Computed properties of HgZn7S6Se2 (Cm)

The starting structure is that of ZnS (P6_3mc), with 1/4 of the S replaced by Se and 1/8 of the Zn replaced by Hg in one ordered arrangement.

PBE: plane-wave DFT, gave the structure
HSE06: hybrid DFT, at the PBE geometry
SevenNet-l3i5+D3(BJ): machine-learned potential, relaxed for itself

Computing times, on virtual CPUs of a shared Intel Xeon (Granite Rapids) server
Method | k-points | One run
PBE | 6×6×4 | 4.2 min on 2 CPUs
r2SCAN | 6×6×4 | 4.3 min on 4 CPUs
HSE06 | 3×3×2 | 7.7 min on 2 CPUs
SevenNet-l3i5+D3(BJ) | n/a | 1.3 s on 1 CPU
One run is the wall time to compute the 16-atom cell from scratch, at fixed geometry with those k-points, plus any analysis of its bands, orbitals and charges, which differs between methods.

Spin-orbit coupling is left out of the properties listed below, though the crystal holds Hg. The formation energy's elemental references include the S8 molecule.

data_HgZn7S6Se2
_symmetry_space_group_name_H-M 'Cm'
_symmetry_Int_Tables_number 8
_cell_length_a 26.733
_cell_length_b 3.935
_cell_length_c 6.85
_cell_angle_alpha 90
_cell_angle_beta 104.83
_cell_angle_gamma 90
loop_
_atom_site_label
_atom_site_fract_x
_atom_site_fract_y
_atom_site_fract_z
S1 0.5911 0 0.9218
S2 0.2167 0 0.9071
S3 0.7136 0 0.3557
S4 0.9707 0 0.635
S5 0.8443 0 0.1769
S6 0.4692 0 0.1368
Zn1 0.4988 0 0.8318
Zn2 0.1245 0 0.8055
Zn3 0.9985 0 0.3313
Zn4 0.6232 0 0.2747
Zn5 0.8793 0 0.5318
Zn6 0.7513 0 0.0847
Zn7 0.3776 0 0.0566
Se1 0.0938 0 0.43
Se2 0.3499 0 0.684
Hg1 0.2477 0 0.5861

Method | Band gap (eV) | Formation energy (eV/atom) | Volume per atom (Å³) | Bulk modulus (GPa)
PBE | 1.18 | −0.693 | 21.77 | n/a
HSE06 | 2.27 | n/a | n/a | n/a
SevenNet-l3i5+D3(BJ) | n/a | −0.722 | 21.07 | 69

In PBE the gap is direct; the valence edge is mainly S p and Se p; the conduction edge is mainly Zn s and S s.

At 0 K, SevenNet-l3i5+D3(BJ) finds no imaginary vibration in a supercell of 32 atoms.